Relaxed structures: Pd5AgSn3

Films of Pd5AgSn3 were cut with (10-10) or (11-20) faces. Each has the bulk's composition, and bare surfaces. Indices refer to the conventional cell of the ordered crystal (P63/mcm). The in-plane lattice was held at the bulk's, and all atoms relaxed.

Pd5AgSn3 (P63/mcm), relaxed in r2SCAN+rVV10:
{"group": "P6_3/mcm", "cell": {"a": 7.911, "c": 5.598}, "sites": [["Ag", "2b", 0, 0, 0], ["Pd", "4d", "1/3", "2/3", 0], ["Pd", "6g", 0, 0.304, 0.25], ["Sn", "6g", 0, 0.3641, 0.75]]}

The (10-10) surface of Pd5AgSn3 (P63/mcm), 13.7 Å film, relaxed in r2SCAN:
36
Lattice="5.6287 0 0 0 7.946 0 0 0 24.7944" pbc="T T F"
Sn 1.407 2.328 6.457
Sn 4.222 5.617 6.457
Pd 4.222 2.878 6.65
Pd 1.407 5.068 6.65
Pd 0 0 6.946
Pd 2.814 0 6.946
Ag 0 3.973 8.837
Ag 2.814 3.973 8.837
Sn 4.222 1.209 8.862
Sn 1.407 6.737 8.862
Pd 1.407 1.493 9.133
Pd 4.222 6.453 9.133
Pd 4.222 2.764 10.999
Pd 1.407 5.182 10.999
Pd 0 0 11.337
Pd 2.814 0 11.337
Sn 1.407 2.552 11.507
Sn 4.222 5.394 11.507
Sn 4.222 1.421 13.287
Sn 1.407 6.525 13.287
Pd 0 3.973 13.457
Pd 2.814 3.973 13.457
Pd 1.407 1.209 13.795
Pd 4.222 6.737 13.795
Pd 4.222 2.48 15.662
Pd 1.407 5.466 15.662
Sn 1.407 2.764 15.933
Sn 4.222 5.182 15.933
Ag 0 0 15.957
Ag 2.814 0 15.957
Pd 0 3.973 17.849
Pd 2.814 3.973 17.849
Pd 1.407 1.095 18.144
Pd 4.222 6.851 18.144
Sn 4.222 1.645 18.337
Sn 1.407 6.301 18.337

The (10-10) surface of Pd5AgSn3 (P63/mcm), 13.7 Å film, relaxed in PBEsol:
36
Lattice="5.5842 0 0 0 7.8895 0 0 0 24.7944" pbc="T T F"
Sn 1.396 2.33 6.502
Sn 4.188 5.56 6.502
Pd 4.188 2.83 6.692
Pd 1.396 5.06 6.692
Pd 0 0 6.968
Pd 2.792 0 6.968
Sn 4.188 1.195 8.896
Ag 0 3.945 8.858
Ag 2.792 3.945 8.858
Sn 1.396 6.695 8.896
Pd 1.396 1.489 9.15
Pd 4.188 6.401 9.15
Pd 4.188 2.756 11.008
Pd 1.396 5.134 11.008
Pd 0 0 11.325
Pd 2.792 0 11.325
Sn 1.396 2.53 11.514
Sn 4.188 5.36 11.514
Sn 4.188 1.415 13.28
Sn 1.396 6.475 13.28
Pd 0 3.945 13.47
Pd 2.792 3.945 13.47
Pd 1.396 1.189 13.786
Pd 4.188 6.7 13.786
Pd 4.188 2.456 15.645
Pd 1.396 5.433 15.645
Ag 0 0 15.937
Ag 2.792 0 15.937
Sn 1.396 2.75 15.898
Sn 4.188 5.14 15.898
Pd 0 3.945 17.827
Pd 2.792 3.945 17.827
Pd 1.396 1.115 18.103
Pd 4.188 6.774 18.103
Sn 4.188 1.615 18.293
Sn 1.396 6.274 18.293

The (10-10) surface of Pd5AgSn3 (P63/mcm), 13.7 Å film, relaxed in r2SCAN+rVV10:
36
Lattice="5.5983 0 0 0 7.9112 0 0 0 24.7944" pbc="T T F"
Sn 1.4 2.325 6.472
Sn 4.199 5.587 6.472
Pd 4.199 2.851 6.672
Pd 1.4 5.06 6.672
Pd 0 0 6.96
Pd 2.799 0 6.96
Ag 0 3.956 8.848
Ag 2.799 3.956 8.848
Sn 4.199 1.198 8.884
Sn 1.4 6.713 8.884
Pd 1.4 1.494 9.14
Pd 4.199 6.417 9.14
Pd 4.199 2.762 11.004
Pd 1.4 5.15 11.004
Pd 0 0 11.329
Pd 2.799 0 11.329
Sn 1.4 2.536 11.513
Sn 4.199 5.376 11.513
Sn 4.199 1.42 13.281
Sn 1.4 6.491 13.281
Pd 0 3.956 13.466
Pd 2.799 3.956 13.466
Pd 1.4 1.194 13.79
Pd 4.199 6.717 13.79
Pd 4.199 2.461 15.655
Pd 1.4 5.45 15.655
Ag 0 0 15.946
Ag 2.799 0 15.946
Sn 1.4 2.758 15.91
Sn 4.199 5.154 15.91
Pd 0 3.956 17.835
Pd 2.799 3.956 17.835
Pd 1.4 1.105 18.122
Pd 4.199 6.806 18.122
Sn 4.199 1.631 18.322
Sn 1.4 6.28 18.322

The (11-20) surface of Pd5AgSn3 (P63/mcm), 7.9 Å film, relaxed in r2SCAN:
36
Lattice="5.6287 0 0 0 13.7628 0 0 0 20.029" pbc="T T F"
Sn 4.222 4.003 6.521
Sn 4.222 9.76 6.521
Pd 1.407 0 6.715
Pd 1.407 4.433 6.97
Pd 1.407 9.33 6.97
Sn 4.222 0 7.1
Ag 0.009 6.881 7.533
Ag 2.805 6.881 7.533
Pd 2.816 2.187 8.199
Pd 5.627 2.187 8.199
Pd 2.816 11.576 8.199
Pd 5.627 11.576 8.199
Pd 4.222 4.862 9.033
Pd 4.222 8.901 9.033
Sn 1.407 0 9.266
Sn 1.407 4.279 9.511
Sn 1.407 9.484 9.511
Pd 4.222 0 9.877
Pd 1.407 6.881 10.152
Sn 4.222 2.603 10.518
Sn 4.222 11.16 10.518
Sn 4.222 6.881 10.763
Pd 1.407 2.019 10.996
Pd 1.407 11.743 10.996
Pd 0.002 4.695 11.83
Pd 2.813 4.695 11.83
Pd 0.002 9.068 11.83
Pd 2.813 9.068 11.83
Ag 2.824 0 12.496
Ag 5.619 0 12.496
Sn 1.407 6.881 12.929
Pd 4.222 2.449 13.059
Pd 4.222 11.314 13.059
Pd 4.222 6.881 13.314
Sn 1.407 2.878 13.508
Sn 1.407 10.885 13.508

The (11-20) surface of Pd5AgSn3 (P63/mcm), 7.9 Å film, relaxed in PBEsol:
36
Lattice="5.5842 0 0 0 13.665 0 0 0 20.029" pbc="T T F"
Sn 4.188 4.019 6.539
Sn 4.188 9.646 6.539
Pd 1.396 0 6.746
Pd 1.396 4.412 6.975
Pd 1.396 9.253 6.975
Sn 4.188 0 7.087
Ag 0.012 6.832 7.598
Ag 2.78 6.832 7.598
Pd 0.002 2.18 8.188
Pd 2.79 2.18 8.188
Pd 0.002 11.485 8.188
Pd 2.79 11.485 8.188
Pd 4.188 4.813 9.058
Pd 4.188 8.852 9.058
Sn 1.396 0 9.284
Sn 1.396 4.265 9.509
Sn 1.396 9.4 9.509
Pd 4.188 0 9.842
Pd 1.396 6.832 10.187
Sn 4.188 2.568 10.52
Sn 4.188 11.097 10.52
Sn 4.188 6.832 10.745
Pd 1.396 2.02 10.971
Pd 1.396 11.645 10.971
Pd 2.794 4.652 11.841
Pd 5.582 4.652 11.841
Pd 2.794 9.013 11.841
Pd 5.582 9.013 11.841
Ag 2.804 0 12.431
Ag 5.572 0 12.431
Sn 1.396 6.832 12.942
Pd 4.188 2.421 13.054
Pd 4.188 11.244 13.054
Pd 4.188 6.832 13.283
Sn 1.396 2.814 13.49
Sn 1.396 10.851 13.49

The (11-20) surface of Pd5AgSn3 (P63/mcm), 7.9 Å film, relaxed in r2SCAN+rVV10:
36
Lattice="5.5983 0 0 0 13.7026 0 0 0 20.029" pbc="T T F"
Sn 4.199 3.993 6.526
Sn 4.199 9.71 6.526
Pd 1.4 0 6.722
Pd 1.4 4.416 6.971
Pd 1.4 9.287 6.971
Sn 4.199 0 7.096
Ag 0.009 6.851 7.554
Ag 2.79 6.851 7.554
Pd 2.8 2.179 8.202
Pd 5.598 2.179 8.202
Pd 2.8 11.524 8.202
Pd 5.598 11.524 8.202
Pd 4.199 4.838 9.039
Pd 4.199 8.865 9.039
Sn 1.4 0 9.271
Sn 1.4 4.264 9.509
Sn 1.4 9.439 9.509
Pd 4.199 0 9.87
Pd 1.4 6.851 10.159
Sn 4.199 2.588 10.52
Sn 4.199 11.115 10.52
Sn 4.199 6.851 10.758
Pd 1.4 2.014 10.99
Pd 1.4 11.689 10.99
Pd 0.001 4.673 11.827
Pd 2.798 4.673 11.827
Pd 0.001 9.03 11.827
Pd 2.798 9.03 11.827
Ag 2.808 0 12.475
Ag 5.589 0 12.475
Sn 1.4 6.851 12.933
Pd 4.199 2.436 13.058
Pd 4.199 11.267 13.058
Pd 4.199 6.851 13.307
Sn 1.4 2.858 13.503
Sn 1.4 10.844 13.503
